Relaxed structures: KAlO2

In KAlO2, every K atom was replaced by Na, Cs or Tl. Each began in the structure of KAlO2, and the atoms and the lattice relaxed within its symmetry.

TlAlO2 (Fd-3m), held on the lattice of KAlO2, relaxed in PBE (Quantum ESPRESSO):
{"group": "Fd-3m", "origin": 2, "cell": {"a": 8.075}, "sites": [["Al", "8a", 0.125, 0.125, 0.125], ["O", "16c", 0, 0, 0], ["Tl", "8b", 0.125, 0.125, 0.625]]}
